Relaxed structures: InSb

Films of InSb with (001) faces were cut to different thicknesses. Each has the bulk's composition, and bare surfaces. The in-plane lattice was held at the bulk's, and all atoms relaxed.

The (001) surface of InSb (Pa-3), 4.0 Å film, relaxed in PBEsol:
8
Lattice="7.935 0 0 0 7.935 0 0 0 14.9186" pbc="T T F"
Sb 4.809 1.156 6.088
Sb 7.093 5.124 6.088
In 6.998 2.524 7.182
In 4.905 6.491 7.182
In 3.03 2.524 7.737
In 0.937 6.491 7.737
Sb 0.842 1.156 8.83
Sb 3.126 5.124 8.83

The (001) surface of InSb (Pa-3), 7.9 Å film, relaxed in PBEsol:
16
Lattice="7.935 0 0 0 7.935 0 0 0 18.8862" pbc="T T F"
Sb 5.117 1.076 6.125
Sb 6.785 5.044 6.125
In 3.334 2.555 7.663
In 0.633 6.523 7.663
In 6.725 2.76 7.762
In 5.178 6.727 7.762
Sb 1.064 1.215 8.608
Sb 2.904 5.182 8.608
Sb 5.031 2.753 10.279
Sb 6.871 6.72 10.279
In 2.757 1.208 11.124
In 1.21 5.175 11.124
In 7.302 1.412 11.223
In 4.601 5.38 11.223
Sb 1.15 2.891 12.762
Sb 2.818 6.859 12.762

The (001) surface of InSb (Pa-3), 11.9 Å film, relaxed in PBEsol:
24
Lattice="7.935 0 0 0 7.935 0 0 0 22.8538" pbc="T T F"
Sb 5.202 1.084 6.218
Sb 6.7 5.052 6.218
In 3.163 2.466 7.46
In 0.804 6.433 7.46
In 6.658 2.82 7.937
In 5.244 6.788 7.937
Sb 0.967 1.126 8.534
Sb 3.001 5.094 8.534
Sb 5.052 2.872 10.381
Sb 6.85 6.839 10.381
In 2.715 1.247 10.852
In 1.253 5.215 10.852
In 6.682 1.247 12.002
In 5.22 5.215 12.002
Sb 1.085 2.872 12.472
Sb 2.883 6.839 12.472
Sb 4.934 1.126 14.32
Sb 6.968 5.094 14.32
In 2.691 2.82 14.917
In 1.277 6.788 14.917
In 7.131 2.466 15.393
In 4.772 6.433 15.393
Sb 1.235 1.084 16.636
Sb 2.733 5.052 16.636
